Computed properties of Sc3Au2Zn4 (C2/m)

This crystal was built from Sc3Au2Ga4 (C2/m) by replacing Ga by Zn.

How was it computed?
The geometry is from r2SCAN (our DFT code, 500 eV cutoff) under symmetry constraints. Values from the hybrid HSE06 (our DFT code) and PBEsol (GPAW) follow a separate relaxation.

Computing times, on virtual CPUs of a shared AMD EPYC server
Method | k-points | One run
r2SCAN (our DFT code) | 7×7×4 | 63 s on 1 CPU
r2SCAN (VASP) | 7×7×4 | not given
PBEsol (GPAW) | 7×7×4 | not given
r2SCAN-L (VASP) | 7×7×4 | not given
r2SCAN+SOC (our DFT code) | 7×7×4 | 75 s on 2 CPUs
HSE06 (our DFT code) | 7×7×4 | 45 s on 6 CPUs
One run is the wall time to compute the 9-atom cell from scratch, at fixed geometry with those k-points, plus any analysis of its bands, orbitals and charges, which differs between methods.

HSE06 tends to make a metal's bands too wide and its moments too large, so a GGA is often nearer to measurement. The density of states is a broadened average over interpolated bands, and can be 20% or more from the value at the Fermi level itself.

Where are the atoms?
The crystal is monoclinic (C2/m). Its primitive cell in JSON:
{"lattice_angstrom": [[4.9441, -2.1998, -0.1349], [4.9441, 2.1998, -0.1349], [-3.7268, 0.0, 7.3647]], "species": ["Sc", "Sc", "Sc", "Zn", "Zn", "Zn", "Zn", "Au", "Au"], "fractional": [[0.0, 0.0, 0.0], [0.3312, 0.3312, 0.3359], [0.6688, 0.6688, 0.6641], [0.0563, 0.0563, 0.3949], [0.9437, 0.9437, 0.6051], [0.2836, 0.2836, 0.9567], [0.7164, 0.7164, 0.0433], [0.3915, 0.3915, 0.7264], [0.6085, 0.6085, 0.2736]]}

What does the calculation predict?
Property | r2SCAN | HSE06 | PBEsol
Formation energy (eV/atom) | −0.591 | −0.566 | −0.561
Volume per atom (Å³) | 17.55 | 17.91 | 17.14
Density of states at E_F (states/eV per atom) | 0.49 | 0.39 | 0.60

It has no band gap in r2SCAN. It has none in HSE06 either.

What is known of its stability?
At 0 K, the machine-learned potential SevenNet-0 finds a vibration that is very soft or unstable.